Relaxed structures: AlInGa6Sb8

Hydrostatic pressure was applied to AlInGa6Sb8. The atoms and the lattice relaxed at each pressure.

AlInGa6Sb8 (F-43m), at 0.5 GPa, relaxed in r2SCAN (VASP):
{"group": "F-43m", "cell": {"a": 12.351}, "sites": [["Al", "4b", 0, 0, 0.5], ["Ga", "24g", 0.0003, 0.25, 0.75], ["In", "4a", 0, 0, 0], ["Sb", "16e", 0.1253, 0.1253, 0.6253], ["Sb", "16e", 0.1292, 0.1292, 0.1292]]}

AlInGa6Sb8 (F-43m), at 0.5 GPa, relaxed in PBE (VASP):
{"group": "F-43m", "cell": {"a": 12.498}, "sites": [["Al", "4b", 0, 0, 0.5], ["Ga", "24g", 0.0003, 0.25, 0.75], ["In", "4a", 0, 0, 0], ["Sb", "16e", 0.125, 0.125, 0.625], ["Sb", "16e", 0.1292, 0.1292, 0.1292]]}

AlInGa6Sb8 (F-43m), at 1 GPa, relaxed in r2SCAN (VASP):
{"group": "F-43m", "cell": {"a": 12.315}, "sites": [["Al", "4b", 0, 0, 0.5], ["Ga", "24g", 0.0003, 0.25, 0.25], ["In", "4a", 0, 0, 0], ["Sb", "16e", 0.1253, 0.1253, 0.3747], ["Sb", "16e", 0.1293, 0.1293, 0.8707]]}

AlInGa6Sb8 (F-43m), at 1 GPa, relaxed in PBE (VASP):
{"group": "F-43m", "cell": {"a": 12.455}, "sites": [["Al", "4b", 0, 0, 0.5], ["Ga", "24g", 0.0003, 0.25, 0.25], ["In", "4a", 0, 0, 0], ["Sb", "16e", 0.125, 0.125, 0.375], ["Sb", "16e", 0.1292, 0.1292, 0.8708]]}

AlInGa6Sb8 (F-43m), at 1.5 GPa, relaxed in r2SCAN (VASP):
{"group": "F-43m", "cell": {"a": 12.279}, "sites": [["Al", "4b", 0, 0, 0.5], ["Ga", "24g", 0.0003, 0.25, 0.75], ["In", "4a", 0, 0, 0], ["Sb", "16e", 0.1253, 0.1253, 0.6253], ["Sb", "16e", 0.1293, 0.1293, 0.1293]]}

AlInGa6Sb8 (F-43m), at 1.5 GPa, relaxed in PBE (VASP):
{"group": "F-43m", "cell": {"a": 12.413}, "sites": [["Al", "4b", 0, 0, 0.5], ["Ga", "24g", 0.0004, 0.25, 0.25], ["In", "4a", 0, 0, 0], ["Sb", "16e", 0.1251, 0.1251, 0.3749], ["Sb", "16e", 0.1292, 0.1292, 0.8708]]}

AlInGa6Sb8 (F-43m), at 2 GPa, relaxed in r2SCAN (VASP):
{"group": "F-43m", "cell": {"a": 12.245}, "sites": [["Al", "4b", 0, 0, 0.5], ["Ga", "24g", 0.0004, 0.25, 0.75], ["In", "4a", 0, 0, 0], ["Sb", "16e", 0.1253, 0.1253, 0.6253], ["Sb", "16e", 0.1293, 0.1293, 0.1293]]}

AlInGa6Sb8 (F-43m), at 2 GPa, relaxed in PBE (VASP):
{"group": "F-43m", "cell": {"a": 12.371}, "sites": [["Al", "4b", 0, 0, 0.5], ["Ga", "24g", 0.0004, 0.25, 0.25], ["In", "4a", 0, 0, 0], ["Sb", "16e", 0.1251, 0.1251, 0.3749], ["Sb", "16e", 0.1293, 0.1293, 0.8707]]}
